Relaxed structures: ZnSe

Films of ZnSe were cut with (10-10) or (11-20) faces. Each has the bulk's composition, and bare surfaces. The in-plane lattice was held at the bulk's, and all atoms relaxed.

The (11-20) surface of ZnSe (P63mc), 10.1 Å film, relaxed in PBE (GPAW):
20
Lattice="6.6396 0 0 0 7.0033 0 0 0 21.0868" pbc="T T F"
Se 4.161 1.263 6.351
Se 0.841 5.74 6.351
Zn 6.422 0.789 6.983
Zn 3.102 6.214 6.983
Zn 3.401 2.295 8.447
Zn 0.081 4.709 8.447
Se 0.891 2.34 8.512
Se 4.211 4.663 8.512
Zn 0.07 1.176 10.543
Se 4.208 1.183 10.543
Se 0.888 5.821 10.543
Zn 3.39 5.827 10.543
Se 0.891 2.34 12.575
Zn 3.401 2.295 12.64
Zn 0.081 4.709 12.64
Se 4.211 4.663 12.575
Zn 6.422 0.789 14.104
Zn 3.102 6.214 14.104
Se 4.161 1.263 14.736
Se 0.841 5.74 14.736
